Orthorhombic Hf3Sc2In3 from first principles

This crystal was built from Hf3Ti2In3 (Immm) by replacing Ti by Sc.

Method
The geometry is from r2SCAN (500 eV cutoff) under symmetry constraints. Values from the hybrid HSE03, PBEsol and the machine-learned potential MACE-MPA-0 follow a separate relaxation.

Computing times, on virtual CPUs of a shared AMD EPYC server
Method | k-points | One run
r2SCAN | 9×9×9 | 2.4 min on 1 CPU
PBEsol | 9×9×9 | 92 s on 1 CPU
r2SCAN (second run) | 9×9×9 | 1.6 min on 4 CPUs
HSE03 | 7×7×7 | 43 s on 12 CPUs
MACE-MPA-0 | n/a | under 1 s on 1 CPU
One run is the wall time to compute the 8-atom cell from scratch, at fixed geometry with those k-points, plus any analysis of its bands, orbitals and charges, which differs between methods.

HSE03 tends to make a metal's bands too wide and its moments too large, so a GGA is often nearer to measurement. HSE03 is the screened hybrid HSE with about the range that was first printed for it, which is shorter than HSE06's. The density of states is a broadened average over interpolated bands, and can be 20% or more from the value at the Fermi level itself.

Structure
data_Hf3Sc2In3
_symmetry_space_group_name_H-M 'Immm'
_symmetry_Int_Tables_number 71
_cell_length_a 4.316
_cell_length_b 4.361
_cell_length_c 18.657
_cell_angle_alpha 90
_cell_angle_beta 90
_cell_angle_gamma 90
loop_
_atom_site_label
_atom_site_fract_x
_atom_site_fract_y
_atom_site_fract_z
Sc1 0 0 0.2465
In1 0 0 0.5
In2 0.5 0 0.1278
Hf1 0 0 0
Hf2 0 0.5 0.1188

Properties
Formation energy (eV/atom): r2SCAN gives −0.275, PBEsol gives −0.243, MACE-MPA-0 gives −0.167
Volume per atom (Å³): r2SCAN gives 21.95, HSE03 gives 22.15, PBEsol gives 21.33, MACE-MPA-0 gives 22.12
Bulk modulus (GPa): r2SCAN gives 94, PBEsol gives 96, MACE-MPA-0 gives 91
Density of states at E_F (states/eV per atom): r2SCAN gives 0.59, HSE03 gives 0.46, PBEsol gives 0.75
Shear modulus (GPa): r2SCAN gives 52, PBEsol gives 48, MACE-MPA-0 gives 45
Debye temperature from elasticity (K): r2SCAN gives 281, PBEsol gives 271, MACE-MPA-0 gives 263
Highest phonon at Γ (cm⁻¹): PBEsol gives 256, MACE-MPA-0 gives 211

It has no band gap in r2SCAN, and the states at the Fermi level are mainly Hf d and Sc d. It has none in HSE03 either.

Stability
At 0 K, PBEsol finds no imaginary vibration at the zone centre.